Relaxed structures: Ti5MoC4Si2

In Ti5MoC4Si2, one Si atom in 8 (next to 3 Mo and 3 Ti) was replaced by Ga or Ge. All runs used one cell of 48 atoms, in which the atoms and the lattice relaxed.

Ti5MoC4Si2 (P3m1), relaxed in r2SCAN+SOC:
{"group": "P3m1", "cell": {"a": 3.069, "c": 17.537}, "sites": [["C", "1a", 0, 0, 0.0715], ["C", "1a", 0, 0, 0.4286], ["C", "1b", "1/3", "2/3", 0.5735], ["C", "1b", "1/3", "2/3", 0.9257], ["Mo", "1a", 0, 0, 0.6395], ["Si", "1c", "2/3", "1/3", 0.2502], ["Si", "1c", "2/3", "1/3", 0.748], ["Ti", "1a", 0, 0, 0.8619], ["Ti", "1b", "1/3", "2/3", 0.1347], ["Ti", "1b", "1/3", "2/3", 0.3654], ["Ti", "1c", "2/3", "1/3", 0.5029], ["Ti", "1c", "2/3", "1/3", 0.9981]]}

Ti5MoC4Si2 (P3m1), relaxed in HISS:
{"group": "P3m1", "cell": {"a": 3.04, "c": 17.384}, "sites": [["C", "1a", 0, 0, 0.0715], ["C", "1a", 0, 0, 0.4287], ["C", "1c", "2/3", "1/3", 0.5733], ["C", "1c", "2/3", "1/3", 0.9256], ["Mo", "1a", 0, 0, 0.6394], ["Si", "1b", "1/3", "2/3", 0.2503], ["Si", "1b", "1/3", "2/3", 0.7477], ["Ti", "1a", 0, 0, 0.8617], ["Ti", "1b", "1/3", "2/3", 0.5036], ["Ti", "1b", "1/3", "2/3", 0.9979], ["Ti", "1c", "2/3", "1/3", 0.1345], ["Ti", "1c", "2/3", "1/3", 0.3659]]}

Ti5MoC4Si2 (P3m1), relaxed in HSE06:
{"group": "P3m1", "cell": {"a": 3.051, "c": 17.452}, "sites": [["C", "1a", 0, 0, 0.5712], ["C", "1a", 0, 0, 0.9286], ["C", "1c", "2/3", "1/3", 0.0743], ["C", "1c", "2/3", "1/3", 0.4266], ["Mo", "1a", 0, 0, 0.3607], ["Si", "1b", "1/3", "2/3", 0.2523], ["Si", "1b", "1/3", "2/3", 0.7497], ["Ti", "1a", 0, 0, 0.1381], ["Ti", "1b", "1/3", "2/3", 0.002], ["Ti", "1b", "1/3", "2/3", 0.4966], ["Ti", "1c", "2/3", "1/3", 0.6342], ["Ti", "1c", "2/3", "1/3", 0.8656]]}

Ga substituting for Si (next to 3 Mo and 3 Ti) in Ti5MoC4Si2 (P3m1), 1 in 8, relaxed in r2SCAN:
{"group": "P3m1", "cell": {"a": 6.132, "c": 17.642}, "sites": [["C", "1b", "1/3", "2/3", 0.0725], ["C", "1b", "1/3", "2/3", 0.4275], ["C", "1c", "2/3", "1/3", 0.5701], ["C", "1c", "2/3", "1/3", 0.928], ["C", "3d", 0.1671, 0.3342, 0.927], ["C", "3d", 0.1672, 0.3343, 0.5723], ["C", "3d", 0.3331, 0.1666, 0.4276], ["C", "3d", 0.3332, 0.1666, 0.0724], ["Ga", "1a", 0, 0, 0.75], ["Mo", "1b", "1/3", "2/3", 0.6398], ["Mo", "3d", 0.3404, 0.1702, 0.6363], ["Si", "1a", 0, 0, 0.2501], ["Si", "3d", 0.5002, 0.0004, 0.2502], ["Si", "3d", 0.5046, 0.0093, 0.7481], ["Ti", "1a", 0, 0, 0.5017], ["Ti", "1a", 0, 0, 0.9995], ["Ti", "1b", "1/3", "2/3", 0.8623], ["Ti", "1c", "2/3", "1/3", 0.1351], ["Ti", "1c", "2/3", "1/3", 0.3646], ["Ti", "3d", 0.0008, 0.5004, 0.5014], ["Ti", "3d", 0.0009, 0.5004, 0.9996], ["Ti", "3d", 0.1666, 0.3332, 0.3646], ["Ti", "3d", 0.1666, 0.3333, 0.1352], ["Ti", "3d", 0.3353, 0.1676, 0.8648]]}

Ga substituting for Si (next to 3 Mo and 3 Ti) in Ti5MoC4Si2 (P3m1), 1 in 8, relaxed in PBEsol:
{"group": "P3m1", "cell": {"a": 6.082, "c": 17.559}, "sites": [["C", "1b", "1/3", "2/3", 0.0722], ["C", "1b", "1/3", "2/3", 0.4278], ["C", "1c", "2/3", "1/3", 0.5699], ["C", "1c", "2/3", "1/3", 0.9283], ["C", "3d", 0.1671, 0.3341, 0.572], ["C", "3d", 0.1671, 0.3341, 0.9275], ["C", "3d", 0.3332, 0.1666, 0.4279], ["C", "3d", 0.3332, 0.1666, 0.072], ["Ga", "1a", 0, 0, 0.7503], ["Mo", "1b", "1/3", "2/3", 0.6391], ["Mo", "3d", 0.3398, 0.1699, 0.6359], ["Si", "1a", 0, 0, 0.2499], ["Si", "3d", 0.5001, 0.0001, 0.25], ["Si", "3d", 0.504, 0.008, 0.7486], ["Ti", "1a", 0, 0, 0.5015], ["Ti", "1a", 0, 0, 0.9996], ["Ti", "1b", "1/3", "2/3", 0.863], ["Ti", "1c", "2/3", "1/3", 0.1349], ["Ti", "1c", "2/3", "1/3", 0.3647], ["Ti", "3d", 0.0008, 0.5004, 0.5011], ["Ti", "3d", 0.0008, 0.5004, 0.9997], ["Ti", "3d", 0.1666, 0.3332, 0.3647], ["Ti", "3d", 0.1667, 0.3333, 0.135], ["Ti", "3d", 0.3353, 0.1676, 0.8652]]}

Ga substituting for Si (next to 3 Mo and 3 Ti) in Ti5MoC4Si2 (P3m1), 1 in 8, relaxed in r2SCAN+SOC:
{"group": "P3m1", "cell": {"a": 6.132, "c": 17.643}, "sites": [["C", "1b", "1/3", "2/3", 0.0725], ["C", "1b", "1/3", "2/3", 0.4275], ["C", "1c", "2/3", "1/3", 0.5701], ["C", "1c", "2/3", "1/3", 0.928], ["C", "3d", 0.1671, 0.3342, 0.927], ["C", "3d", 0.1671, 0.3343, 0.5724], ["C", "3d", 0.3331, 0.1665, 0.4276], ["C", "3d", 0.3332, 0.1666, 0.0724], ["Ga", "1a", 0, 0, 0.7499], ["Mo", "1b", "1/3", "2/3", 0.6398], ["Mo", "3d", 0.3406, 0.1703, 0.6363], ["Si", "1a", 0, 0, 0.2501], ["Si", "3d", 0.5002, 0.0004, 0.2502], ["Si", "3d", 0.5047, 0.0094, 0.7481], ["Ti", "1a", 0, 0, 0.5017], ["Ti", "1a", 0, 0, 0.9995], ["Ti", "1b", "1/3", "2/3", 0.8623], ["Ti", "1c", "2/3", "1/3", 0.1351], ["Ti", "1c", "2/3", "1/3", 0.3646], ["Ti", "3d", 0.0008, 0.5004, 0.5014], ["Ti", "3d", 0.0009, 0.5004, 0.9996], ["Ti", "3d", 0.1666, 0.3332, 0.3646], ["Ti", "3d", 0.1666, 0.3333, 0.1352], ["Ti", "3d", 0.3352, 0.1676, 0.8648]]}

Ga substituting for Si (next to 3 Mo and 3 Ti) in Ti5MoC4Si2 (P3m1), 1 in 8, relaxed in HSE06:
{"group": "P3m1", "cell": {"a": 6.094, "c": 17.57}, "sites": [["C", "1b", "1/3", "2/3", 0.0725], ["C", "1b", "1/3", "2/3", 0.4276], ["C", "1c", "2/3", "1/3", 0.5698], ["C", "1c", "2/3", "1/3", 0.9281], ["C", "3d", 0.1671, 0.3342, 0.9272], ["C", "3d", 0.1672, 0.3345, 0.572], ["C", "3d", 0.3331, 0.1665, 0.4277], ["C", "3d", 0.3332, 0.1666, 0.0723], ["Ga", "1a", 0, 0, 0.7498], ["Mo", "1b", "1/3", "2/3", 0.6393], ["Mo", "3d", 0.341, 0.1705, 0.636], ["Si", "1a", 0, 0, 0.2501], ["Si", "3d", 0.5002, 0.0004, 0.2502], ["Si", "3d", 0.5043, 0.0085, 0.7479], ["Ti", "1a", 0, 0, 0.502], ["Ti", "1a", 0, 0, 0.9995], ["Ti", "1b", "1/3", "2/3", 0.8627], ["Ti", "1c", "2/3", "1/3", 0.135], ["Ti", "1c", "2/3", "1/3", 0.3649], ["Ti", "3d", 0.0008, 0.5004, 0.5016], ["Ti", "3d", 0.0009, 0.5004, 0.9996], ["Ti", "3d", 0.1666, 0.3332, 0.3649], ["Ti", "3d", 0.1667, 0.3333, 0.1351], ["Ti", "3d", 0.3353, 0.1677, 0.8651]]}

Ge substituting for Si (next to 3 Mo and 3 Ti) in Ti5MoC4Si2 (P3m1), 1 in 8, relaxed in r2SCAN:
{"group": "P3m1", "cell": {"a": 6.144, "c": 17.562}, "sites": [["C", "1b", "1/3", "2/3", 0.0719], ["C", "1b", "1/3", "2/3", 0.4282], ["C", "1c", "2/3", "1/3", 0.5723], ["C", "1c", "2/3", "1/3", 0.9268], ["C", "3d", 0.1668, 0.3336, 0.9261], ["C", "3d", 0.167, 0.334, 0.5731], ["C", "3d", 0.3332, 0.1666, 0.4282], ["C", "3d", 0.3333, 0.1666, 0.0719], ["Ge", "1a", 0, 0, 0.7494], ["Mo", "1b", "1/3", "2/3", 0.6399], ["Mo", "3d", 0.3361, 0.1681, 0.6381], ["Si", "1a", 0, 0, 0.2502], ["Si", "3d", 0.5001, 0.0003, 0.2502], ["Si", "3d", 0.5021, 0.0043, 0.7477], ["Ti", "1a", 0, 0, 0.5024], ["Ti", "1a", 0, 0, 0.9987], ["Ti", "1b", "1/3", "2/3", 0.8617], ["Ti", "1c", "2/3", "1/3", 0.1348], ["Ti", "1c", "2/3", "1/3", 0.3652], ["Ti", "3d", 0.0005, 0.5002, 0.5023], ["Ti", "3d", 0.0005, 0.5003, 0.9987], ["Ti", "3d", 0.1666, 0.3333, 0.1349], ["Ti", "3d", 0.1667, 0.3333, 0.3651], ["Ti", "3d", 0.335, 0.1675, 0.8632]]}

Ge substituting for Si (next to 3 Mo and 3 Ti) in Ti5MoC4Si2 (P3m1), 1 in 8, relaxed in PBEsol:
{"group": "P3m1", "cell": {"a": 6.091, "c": 17.491}, "sites": [["C", "1b", "1/3", "2/3", 0.0716], ["C", "1b", "1/3", "2/3", 0.4284], ["C", "1c", "2/3", "1/3", 0.5718], ["C", "1c", "2/3", "1/3", 0.9273], ["C", "3d", 0.1668, 0.3337, 0.9267], ["C", "3d", 0.167, 0.334, 0.5726], ["C", "3d", 0.3332, 0.1666, 0.4283], ["C", "3d", 0.3333, 0.1666, 0.0716], ["Ge", "1a", 0, 0, 0.7499], ["Mo", "1b", "1/3", "2/3", 0.6393], ["Mo", "3d", 0.3356, 0.1678, 0.6376], ["Si", "1a", 0, 0, 0.25], ["Si", "3d", 0.5001, 0.0002, 0.25], ["Si", "3d", 0.5019, 0.0038, 0.7483], ["Ti", "1a", 0, 0, 0.5019], ["Ti", "1a", 0, 0, 0.9989], ["Ti", "1b", "1/3", "2/3", 0.8624], ["Ti", "1c", "2/3", "1/3", 0.1347], ["Ti", "1c", "2/3", "1/3", 0.365], ["Ti", "3d", 0.0004, 0.5002, 0.5018], ["Ti", "3d", 0.0005, 0.5002, 0.999], ["Ti", "3d", 0.1666, 0.3333, 0.1348], ["Ti", "3d", 0.1667, 0.3333, 0.365], ["Ti", "3d", 0.3349, 0.1675, 0.8638]]}

Ge substituting for Si (next to 3 Mo and 3 Ti) in Ti5MoC4Si2 (P3m1), 1 in 8, relaxed in r2SCAN+SOC:
{"group": "P3m1", "cell": {"a": 6.144, "c": 17.562}, "sites": [["C", "1b", "1/3", "2/3", 0.0719], ["C", "1b", "1/3", "2/3", 0.4282], ["C", "1c", "2/3", "1/3", 0.5723], ["C", "1c", "2/3", "1/3", 0.9268], ["C", "3d", 0.1668, 0.3336, 0.9261], ["C", "3d", 0.167, 0.334, 0.5731], ["C", "3d", 0.3332, 0.1666, 0.4282], ["C", "3d", 0.3333, 0.1666, 0.0719], ["Ge", "1a", 0, 0, 0.7494], ["Mo", "1b", "1/3", "2/3", 0.64], ["Mo", "3d", 0.3362, 0.1681, 0.6381], ["Si", "1a", 0, 0, 0.2502], ["Si", "3d", 0.5001, 0.0003, 0.2502], ["Si", "3d", 0.5021, 0.0043, 0.7477], ["Ti", "1a", 0, 0, 0.5024], ["Ti", "1a", 0, 0, 0.9986], ["Ti", "1b", "1/3", "2/3", 0.8617], ["Ti", "1c", "2/3", "1/3", 0.1348], ["Ti", "1c", "2/3", "1/3", 0.3652], ["Ti", "3d", 0.0005, 0.5002, 0.5023], ["Ti", "3d", 0.0005, 0.5003, 0.9987], ["Ti", "3d", 0.1666, 0.3333, 0.1349], ["Ti", "3d", 0.1667, 0.3333, 0.3651], ["Ti", "3d", 0.3351, 0.1675, 0.8632]]}

Ge substituting for Si (next to 3 Mo and 3 Ti) in Ti5MoC4Si2 (P3m1), 1 in 8, relaxed in HISS:
{"group": "P3m1", "cell": {"a": 6.084, "c": 17.41}, "sites": [["C", "1b", "1/3", "2/3", 0.0719], ["C", "1b", "1/3", "2/3", 0.4283], ["C", "1c", "2/3", "1/3", 0.5721], ["C", "1c", "2/3", "1/3", 0.9266], ["C", "3d", 0.1668, 0.3336, 0.9259], ["C", "3d", 0.167, 0.334, 0.5729], ["C", "3d", 0.3332, 0.1666, 0.4282], ["C", "3d", 0.3333, 0.1666, 0.0718], ["Ge", "1a", 0, 0, 0.749], ["Mo", "1b", "1/3", "2/3", 0.6398], ["Mo", "3d", 0.3362, 0.1681, 0.6381], ["Si", "1a", 0, 0, 0.2503], ["Si", "3d", 0.5001, 0.0002, 0.2503], ["Si", "3d", 0.5018, 0.0035, 0.7474], ["Ti", "1a", 0, 0, 0.5032], ["Ti", "1a", 0, 0, 0.9984], ["Ti", "1b", "1/3", "2/3", 0.8616], ["Ti", "1c", "2/3", "1/3", 0.1347], ["Ti", "1c", "2/3", "1/3", 0.3656], ["Ti", "3d", 0.0004, 0.5002, 0.5031], ["Ti", "3d", 0.0005, 0.5002, 0.9985], ["Ti", "3d", 0.1667, 0.3333, 0.1348], ["Ti", "3d", 0.1667, 0.3333, 0.3656], ["Ti", "3d", 0.335, 0.1675, 0.863]]}
